Relaxed structures: Ti3AlC

In Ti3AlC, one C atom in 8 was replaced by O, Si or Ge. All runs used one cell of 40 atoms, in which the atoms and the lattice relaxed.

Ti3AlC (Pm-3m), relaxed in vdW-DF2 (VASP):
{"group": "Pm-3m", "cell": {"a": 4.232}, "sites": [["Al", "1a", 0, 0, 0], ["C", "1b", 0.5, 0.5, 0.5], ["Ti", "3c", 0, 0.5, 0.5]]}

Ti3AlC (Pm-3m), relaxed in r2SCAN+SOC (our DFT code):
{"group": "Pm-3m", "cell": {"a": 4.167}, "sites": [["Al", "1a", 0, 0, 0], ["C", "1b", 0.5, 0.5, 0.5], ["Ti", "3c", 0, 0.5, 0.5]]}

O substituting for C in Ti3AlC (Pm-3m), 1 in 8, relaxed in r2SCAN (our DFT code):
{"group": "Pm-3m", "cell": {"a": 8.318}, "sites": [["Al", "8g", 0.2501, 0.2501, 0.2501], ["C", "1b", 0.5, 0.5, 0.5], ["C", "3c", 0, 0.5, 0.5], ["C", "3d", 0, 0, 0.5], ["O", "1a", 0, 0, 0], ["Ti", "6e", 0, 0, 0.2502], ["Ti", "6f", 0.2494, 0.5, 0.5], ["Ti", "12h", 0, 0.2497, 0.5]]}

O substituting for C in Ti3AlC (Pm-3m), 1 in 8, relaxed in PBEsol (our DFT code):
{"group": "Pm-3m", "cell": {"a": 8.265}, "sites": [["Al", "8g", 0.2502, 0.2502, 0.2502], ["C", "1b", 0.5, 0.5, 0.5], ["C", "3c", 0, 0.5, 0.5], ["C", "3d", 0, 0, 0.5], ["O", "1a", 0, 0, 0], ["Ti", "6e", 0, 0, 0.2499], ["Ti", "6f", 0.2496, 0.5, 0.5], ["Ti", "12h", 0, 0.2497, 0.5]]}

O substituting for C in Ti3AlC (Pm-3m), 1 in 8, relaxed in vdW-DF2 (VASP):
{"group": "Pm-3m", "cell": {"a": 8.451}, "sites": [["Al", "8g", 0.2502, 0.2502, 0.2502], ["C", "1b", 0.5, 0.5, 0.5], ["C", "3c", 0, 0.5, 0.5], ["C", "3d", 0, 0, 0.5], ["O", "1a", 0, 0, 0], ["Ti", "6e", 0, 0, 0.2508], ["Ti", "6f", 0.2495, 0.5, 0.5], ["Ti", "12h", 0, 0.2497, 0.5]]}

O substituting for C in Ti3AlC (Pm-3m), 1 in 8, relaxed in r2SCAN+SOC (our DFT code):
{"group": "Pm-3m", "cell": {"a": 8.318}, "sites": [["Al", "8g", 0.2501, 0.2501, 0.2501], ["C", "1b", 0.5, 0.5, 0.5], ["C", "3c", 0, 0.5, 0.5], ["C", "3d", 0, 0, 0.5], ["O", "1a", 0, 0, 0], ["Ti", "6e", 0, 0, 0.2502], ["Ti", "6f", 0.2494, 0.5, 0.5], ["Ti", "12h", 0, 0.2497, 0.5]]}

O substituting for C in Ti3AlC (Pm-3m), 1 in 8, relaxed in HSE06 (our DFT code):
{"group": "Pm-3m", "cell": {"a": 8.276}, "sites": [["Al", "8g", 0.2502, 0.2502, 0.2502], ["C", "1b", 0.5, 0.5, 0.5], ["C", "3c", 0, 0.5, 0.5], ["C", "3d", 0, 0, 0.5], ["O", "1a", 0, 0, 0], ["Ti", "6e", 0, 0, 0.2506], ["Ti", "6f", 0.2492, 0.5, 0.5], ["Ti", "12h", 0, 0.2497, 0.5]]}

Si substituting for C in Ti3AlC (Pm-3m), 1 in 8, relaxed in r2SCAN (our DFT code):
{"group": "Pm-3m", "cell": {"a": 8.434}, "sites": [["Al", "8g", 0.2489, 0.2489, 0.2489], ["C", "1b", 0.5, 0.5, 0.5], ["C", "3c", 0, 0.5, 0.5], ["C", "3d", 0, 0, 0.5], ["Si", "1a", 0, 0, 0], ["Ti", "6e", 0, 0, 0.2666], ["Ti", "6f", 0.2504, 0.5, 0.5], ["Ti", "12h", 0, 0.2516, 0.5]]}

Si substituting for C in Ti3AlC (Pm-3m), 1 in 8, relaxed in PBEsol (our DFT code):
{"group": "Pm-3m", "cell": {"a": 8.382}, "sites": [["Al", "8g", 0.2488, 0.2488, 0.2488], ["C", "1b", 0.5, 0.5, 0.5], ["C", "3c", 0, 0.5, 0.5], ["C", "3d", 0, 0, 0.5], ["Si", "1a", 0, 0, 0], ["Ti", "6e", 0, 0, 0.2669], ["Ti", "6f", 0.2503, 0.5, 0.5], ["Ti", "12h", 0, 0.2515, 0.5]]}

Si substituting for C in Ti3AlC (Pm-3m), 1 in 8, relaxed in vdW-DF2 (VASP):
{"group": "Pm-3m", "cell": {"a": 8.569}, "sites": [["Al", "8g", 0.2492, 0.2492, 0.2492], ["C", "1b", 0.5, 0.5, 0.5], ["C", "3c", 0, 0.5, 0.5], ["C", "3d", 0, 0, 0.5], ["Si", "1a", 0, 0, 0], ["Ti", "6e", 0, 0, 0.267], ["Ti", "6f", 0.2504, 0.5, 0.5], ["Ti", "12h", 0, 0.2518, 0.5]]}

Si substituting for C in Ti3AlC (Pm-3m), 1 in 8, relaxed in r2SCAN+SOC (our DFT code):
{"group": "Pm-3m", "cell": {"a": 8.434}, "sites": [["Al", "8g", 0.2489, 0.2489, 0.2489], ["C", "1b", 0.5, 0.5, 0.5], ["C", "3c", 0, 0.5, 0.5], ["C", "3d", 0, 0, 0.5], ["Si", "1a", 0, 0, 0], ["Ti", "6e", 0, 0, 0.2666], ["Ti", "6f", 0.2503, 0.5, 0.5], ["Ti", "12h", 0, 0.2516, 0.5]]}

Si substituting for C in Ti3AlC (Pm-3m), 1 in 8, relaxed in HSE06 (our DFT code):
{"group": "Pm-3m", "cell": {"a": 8.392}, "sites": [["Al", "8g", 0.2489, 0.2489, 0.2489], ["C", "1b", 0.5, 0.5, 0.5], ["C", "3c", 0, 0.5, 0.5], ["C", "3d", 0, 0, 0.5], ["Si", "1a", 0, 0, 0], ["Ti", "6e", 0, 0, 0.2668], ["Ti", "6f", 0.2503, 0.5, 0.5], ["Ti", "12h", 0, 0.2516, 0.5]]}

Ge substituting for C in Ti3AlC (Pm-3m), 1 in 8, relaxed in r2SCAN (our DFT code):
{"group": "Pm-3m", "cell": {"a": 8.455}, "sites": [["Al", "8g", 0.2494, 0.2494, 0.2494], ["C", "1b", 0.5, 0.5, 0.5], ["C", "3c", 0, 0.5, 0.5], ["C", "3d", 0, 0, 0.5], ["Ge", "1a", 0, 0, 0], ["Ti", "6e", 0, 0, 0.2702], ["Ti", "6f", 0.2502, 0.5, 0.5], ["Ti", "12h", 0, 0.2519, 0.5]]}

Ge substituting for C in Ti3AlC (Pm-3m), 1 in 8, relaxed in PBEsol (our DFT code):
{"group": "Pm-3m", "cell": {"a": 8.401}, "sites": [["Al", "8g", 0.2492, 0.2492, 0.2492], ["C", "1b", 0.5, 0.5, 0.5], ["C", "3c", 0, 0.5, 0.5], ["C", "3d", 0, 0, 0.5], ["Ge", "1a", 0, 0, 0], ["Ti", "6e", 0, 0, 0.2701], ["Ti", "6f", 0.2502, 0.5, 0.5], ["Ti", "12h", 0, 0.2518, 0.5]]}

Ge substituting for C in Ti3AlC (Pm-3m), 1 in 8, relaxed in vdW-DF2 (VASP):
{"group": "Pm-3m", "cell": {"a": 8.594}, "sites": [["Al", "8g", 0.2496, 0.2496, 0.2496], ["C", "1b", 0.5, 0.5, 0.5], ["C", "3c", 0, 0.5, 0.5], ["C", "3d", 0, 0, 0.5], ["Ge", "1a", 0, 0, 0], ["Ti", "6e", 0, 0, 0.2709], ["Ti", "6f", 0.2505, 0.5, 0.5], ["Ti", "12h", 0, 0.2522, 0.5]]}

Ge substituting for C in Ti3AlC (Pm-3m), 1 in 8, relaxed in r2SCAN+SOC (our DFT code):
{"group": "Pm-3m", "cell": {"a": 8.454}, "sites": [["Al", "8g", 0.2494, 0.2494, 0.2494], ["C", "1b", 0.5, 0.5, 0.5], ["C", "3c", 0, 0.5, 0.5], ["C", "3d", 0, 0, 0.5], ["Ge", "1a", 0, 0, 0], ["Ti", "6e", 0, 0, 0.2701], ["Ti", "6f", 0.2502, 0.5, 0.5], ["Ti", "12h", 0, 0.252, 0.5]]}

Ge substituting for C in Ti3AlC (Pm-3m), 1 in 8, relaxed in HSE06 (our DFT code):
{"group": "Pm-3m", "cell": {"a": 8.414}, "sites": [["Al", "8g", 0.2493, 0.2493, 0.2493], ["C", "1b", 0.5, 0.5, 0.5], ["C", "3c", 0, 0.5, 0.5], ["C", "3d", 0, 0, 0.5], ["Ge", "1a", 0, 0, 0], ["Ti", "6e", 0, 0, 0.2706], ["Ti", "6f", 0.2499, 0.5, 0.5], ["Ti", "12h", 0, 0.2519, 0.5]]}

Ge substituting for C in Ti3AlC (Pm-3m), 1 in 8, relaxed in LDA (CP2K):
{"group": "Pm-3m", "cell": {"a": 8.321}, "sites": [["Al", "8g", 0.2494, 0.2494, 0.2494], ["C", "1b", 0.5, 0.5, 0.5], ["C", "3c", 0, 0.5, 0.5], ["C", "3d", 0, 0, 0.5], ["Ge", "1a", 0, 0, 0], ["Ti", "6e", 0, 0, 0.2696], ["Ti", "6f", 0.2502, 0.5, 0.5], ["Ti", "12h", 0, 0.2517, 0.5]]}
